Eu12Rh5Sb (Immm)

The starting structure is that of Tm12Co5Bi (Immm), with Tm replaced by Eu, Co replaced by Rh, and Bi replaced by Sb.

VASP relaxed the atoms and the lattice in PBE+U, with PBE PAW potentials (Rh_pv, Sb, Eu), a 520 eV cutoff, Gaussian smearing of 0.1 eV, U = 6 eV on Eu f and 4×4×4 k-points along the computed cell's own vectors. The spins are collinear and spin–orbit coupling is left out, so no moment has an orbital part. An atom's moment is the part within a sphere round it, so the atoms' moments needn't add up to the cell's. In a test, a search of spin orders like the one below ended with antiparallel spins for three in four known antiferromagnets, and with parallel ones for seven in eight ferromagnets.

Computing times, on virtual CPUs of a shared Intel Xeon server
Method | k-points | Work | Runs | Total CPU time
PBE+U (VASP) | 4×4×4 | 1 cell of 18 atoms, relaxed | 5 | 120 h
A total includes any relaxation, mostly from another method's geometry, and further runs for band edges, spin states, other properties or references, whose cells and meshes can differ.

The PBE+U formation energy is against the pure elements, each relaxed by the same method, and has no fitted corrections. In a test on known compounds, such values lay typically 0.05 eV per atom from measured enthalpies, and over 0.18 in one case of ten. It doesn't show whether the crystal is stable against other compounds.

Property | Method and value
Net spin moment of the 18-atom cell | PBE+U gives 87.48 μB
Formation energy | PBE+U gives −0.356 eV/atom
Volume | PBE+U gives 30.53 Å³ per atom

In PBE+U the state given has parallel spins, and no gap or one of under 0.1 eV. Its spins started with sizes of 7 μB on Eu. The crystal was first relaxed from a start with parallel spins, and two other patterns of signs were then tried at that geometry. The first state is the one given. The nearest other had antiparallel spins that don't cancel, with a net moment of 73.02 μB for this cell, and lay 6 meV per atom of Eu above it. So small a difference leaves the true order open. The relaxation kept the symmetry of the atoms and their starting spins. Any distortions of under 0.02 Å were then averaged out.

The crystal is orthorhombic, Immm (No. 71), with a = 9.881 Å, b = 10.124 Å, c = 10.987 Å. These and the sites are of the conventional cell, and the computed one has 18 atoms.

Element | Site | Position | Spin moment in PBE+U (μB)
Rh | 4g | 0, 0.1599, 0 | −0.19
Rh | 4i | 0, 0, 0.3784 | −0.08
Rh | 2d | 0, 1/2, 0 | −0.29
Sb | 2b | 1/2, 0, 0 | −0.05
Eu | 8n | 0.2838, 0.3226, 0 | 6.79
Eu | 8m | 0.1851, 0, 0.1662 | 6.80
Eu | 8l | 0, 0.3123, 0.2286 | 6.81